Ba4Zn6TlGaSn8 (I-42m)

This crystal was derived from Ba2Zn3GaSn4 (P-4m2) by replacing 50% of the Ga by Tl in an ordered pattern.

How was it computed?
Structure relaxed by r2SCAN in a DFT program. Relaxed separately: the hybrid HSE06, PBEsol and the machine-learned potential PET-OMat-S.

Computing times, on virtual CPUs of a shared AMD EPYC server
Method | k-points | One run
r2SCAN | 5×5×5 | 2.2 min on 2 CPUs
PBEsol | 5×5×5 | 2.4 min on 1 CPU
r2SCAN+SOC | 5×5×5 | 2.5 min on 6 CPUs
HSE06 | 5×5×5 | 1.8 min on 16 CPUs
PET-OMat-S | n/a | under 1 s on 1 CPU
One run is the wall time to compute the 20-atom cell from scratch, at fixed geometry with those k-points, plus any analysis of its bands, orbitals and charges, which differs between methods.

HSE06 tends to make a metal's bands too wide and its moments too large, so a GGA is often nearer to measurement. The density of states is a broadened average over interpolated bands, and can be 20% or more from the value at the Fermi level itself.

Where are the atoms?
data_Ba4Zn6TlGaSn8
_symmetry_space_group_name_H-M 'I-42m'
_symmetry_Int_Tables_number 121
_cell_length_a 6.882
_cell_length_b 6.882
_cell_length_c 22.457
_cell_angle_alpha 90
_cell_angle_beta 90
_cell_angle_gamma 90
loop_
_atom_site_label
_atom_site_fract_x
_atom_site_fract_y
_atom_site_fract_z
Zn1 0 0.5 0
Zn2 0.2528 0.2528 0.1864
Tl1 0 0 0
Ga1 0 0 0.5
Sn1 0 0 0.249
Sn2 0 0.5 0.25
Sn3 0.2622 0.2622 0.0671
Ba1 0.2522 0.2522 0.375

What does the calculation predict?
Property | Method and value
Formation energy (eV/atom) | r2SCAN gives −0.441, HSE06 gives −0.429, PBEsol gives −0.431, PET-OMat-S gives −0.400
Volume per atom (Å³) | r2SCAN gives 26.59, HSE06 gives 26.81, PBEsol gives 25.69, PET-OMat-S gives 27.55
Bulk modulus (GPa) | PBEsol gives 50, PET-OMat-S gives 39
Density of states within 0.4 eV of E_F (states/eV per atom) | r2SCAN gives 0.26, HSE06 gives 0.22, PBEsol gives 0.28

It has no band gap in r2SCAN. It has none in HSE06 either.

What is known of its stability?
At 0 K, PBEsol finds no imaginary vibration at the zone centre.